Relaxed structures: Rb2TeCl6

In Rb2TeCl6, every Rb atom was replaced by K or Cs. Each began in the structure of Rb2TeCl6, and the atoms and the lattice relaxed within its symmetry.

Rb2TeCl6 (Fm-3m), relaxed in PBEsol (VASP):
{"group": "Fm-3m", "cell": {"a": 10.2}, "sites": [["Cl", "24e", 0, 0, 0.2489], ["Rb", "8c", 0.25, 0.25, 0.25], ["Te", "4a", 0, 0, 0]]}

Rb2TeCl6 (Fm-3m), relaxed in vdW-DF2 (SIESTA):
{"group": "Fm-3m", "cell": {"a": 10.47}, "sites": [["Cl", "24e", 0, 0, 0.2539], ["Rb", "8c", 0.25, 0.25, 0.25], ["Te", "4a", 0, 0, 0]]}

K2TeCl6 (Fm-3m), unstable to distortion according to a learned potential, relaxed in vdW-DF2 (SIESTA):
{"group": "Fm-3m", "cell": {"a": 10.345}, "sites": [["Cl", "24e", 0, 0, 0.2561], ["K", "8c", 0.25, 0.25, 0.25], ["Te", "4a", 0, 0, 0]]}

Cs2TeCl6 (Fm-3m), relaxed in vdW-DF2 (SIESTA):
{"group": "Fm-3m", "cell": {"a": 10.683}, "sites": [["Cl", "24e", 0, 0, 0.25], ["Cs", "8c", 0.25, 0.25, 0.25], ["Te", "4a", 0, 0, 0]]}

K2TeCl6 (Fm-3m), held on the lattice of Rb2TeCl6, relaxed in PBEsol (VASP):
{"group": "Fm-3m", "cell": {"a": 10.201}, "sites": [["Cl", "24e", 0, 0, 0.2489], ["K", "8c", 0.25, 0.25, 0.25], ["Te", "4a", 0, 0, 0]]}

K2TeCl6 (Fm-3m), held on the lattice of Rb2TeCl6, relaxed in LDA (GPAW):
{"group": "Fm-3m", "cell": {"a": 9.861}, "sites": [["Cl", "24e", 0, 0, 0.2549], ["K", "8c", 0.25, 0.25, 0.25], ["Te", "4a", 0, 0, 0]]}

K2TeCl6 (Fm-3m), held on the lattice of Rb2TeCl6, relaxed in vdW-DF2 (SIESTA):
{"group": "Fm-3m", "cell": {"a": 10.47}, "sites": [["Cl", "24e", 0, 0, 0.254], ["K", "8c", 0.25, 0.25, 0.25], ["Te", "4a", 0, 0, 0]]}
